Relaxed structures: ZnGeP2

In ZnGeP2, every Zn atom was replaced by Mg or Cd. Each began in the structure of ZnGeP2, and the atoms and the lattice relaxed within its symmetry.

ZnGeP2 (P-4m2), relaxed in r2SCAN (our DFT code):
{"group": "P-4m2", "cell": {"a": 3.806, "c": 5.483}, "sites": [["Ge", "1c", 0.5, 0.5, 0.5], ["P", "2g", 0, 0.5, 0.247], ["Zn", "1a", 0, 0, 0]]}

ZnGeP2 (P-4m2), relaxed in PBEsol (our DFT code):
{"group": "P-4m2", "cell": {"a": 3.8, "c": 5.447}, "sites": [["Ge", "1c", 0.5, 0.5, 0.5], ["P", "2g", 0, 0.5, 0.2447], ["Zn", "1a", 0, 0, 0]]}

ZnGeP2 (P-4m2), relaxed in vdW-DF-cx (VASP):
{"group": "P-4m2", "cell": {"a": 3.81, "c": 5.473}, "sites": [["Ge", "1c", 0.5, 0.5, 0.5], ["P", "2g", 0, 0.5, 0.2456], ["Zn", "1a", 0, 0, 0]]}

MgGeP2 (P-4m2), relaxed in vdW-DF-cx (VASP):
{"group": "P-4m2", "cell": {"a": 3.85, "c": 5.939}, "sites": [["Ge", "1c", 0.5, 0.5, 0.5], ["Mg", "1a", 0, 0, 0], ["P", "2g", 0, 0.5, 0.2686]]}

CdGeP2 (P-4m2), relaxed in vdW-DF-cx (VASP):
{"group": "P-4m2", "cell": {"a": 3.892, "c": 5.923}, "sites": [["Cd", "1a", 0, 0, 0], ["Ge", "1c", 0.5, 0.5, 0.5], ["P", "2g", 0, 0.5, 0.2704]]}

CdGeP2 (P-4m2), held on the lattice of ZnGeP2, relaxed in r2SCAN (our DFT code):
{"group": "P-4m2", "cell": {"a": 3.807, "c": 5.48}, "sites": [["Cd", "1a", 0, 0, 0], ["Ge", "1c", 0.5, 0.5, 0.5], ["P", "2g", 0, 0.5, 0.2699]]}

CdGeP2 (P-4m2), held on the lattice of ZnGeP2, relaxed in PBEsol (our DFT code):
{"group": "P-4m2", "cell": {"a": 3.801, "c": 5.444}, "sites": [["Cd", "1a", 0, 0, 0], ["Ge", "1c", 0.5, 0.5, 0.5], ["P", "2g", 0, 0.5, 0.2677]]}

CdGeP2 (P-4m2), held on the lattice of ZnGeP2, relaxed in vdW-DF-cx (VASP):
{"group": "P-4m2", "cell": {"a": 3.812, "c": 5.469}, "sites": [["Cd", "1a", 0, 0, 0], ["Ge", "1c", 0.5, 0.5, 0.5], ["P", "2g", 0, 0.5, 0.2688]]}
